Hg5ZnS5Se (P2)

Hg5ZnS5Se was modelled from Cd5ZnS5Se (P2; itself made from CdS by substitution) by replacing Cd by Hg.

Method
PBEsol: plane-wave DFT (VASP), gave the structure
PET-OMAD-S: machine-learned potential, relaxed for itself

Computing times, on virtual CPUs of a shared server
Method | k-points | One run
PBEsol (VASP) | 5×4×3 | 4.2 min on 2 CPUs
PET-OMAD-S | n/a | under 1 s on 1 CPU
One run is the wall time to compute the 12-atom cell from scratch, at fixed geometry with those k-points, plus any analysis of its bands, orbitals and charges, which differs between methods.

The formation energy's elemental references include the S8 molecule.

Structure
{"space_group": "P2 (No. 3)", "abc_angstrom": [5.823, 5.839, 9.247], "angles": [90, 108.35, 90], "sites": [["S", "2e", 0.3113, 0.7323, 0.1495], ["S", "1b", 0, 0.756, 0.5], ["S", "2e", 0.8409, 0.2674, 0.1523], ["Zn", "1a", 0, 0.4971, 0], ["Se", "1d", 0.5, 0.2444, 0.5], ["Hg", "2e", 0.1531, 0.9915, 0.3169], ["Hg", "1c", 0.5, 0.0043, 0], ["Hg", "2e", 0.6687, 0.508, 0.3252]]}

Zn has 4 S at 2.34 to 2.35 Å.

Properties
Property | Method and value
Formation energy (eV/atom) | PBEsol gives −0.274, PET-OMAD-S gives −0.287
Volume per atom (Å³) | PBEsol gives 24.87, PET-OMAD-S gives 24.69
Bulk modulus (GPa) | PET-OMAD-S gives 59

It has no band gap in PBEsol.

Stability
At 0 K, PET-OMAD-S finds no imaginary vibration in a supercell of 48 atoms.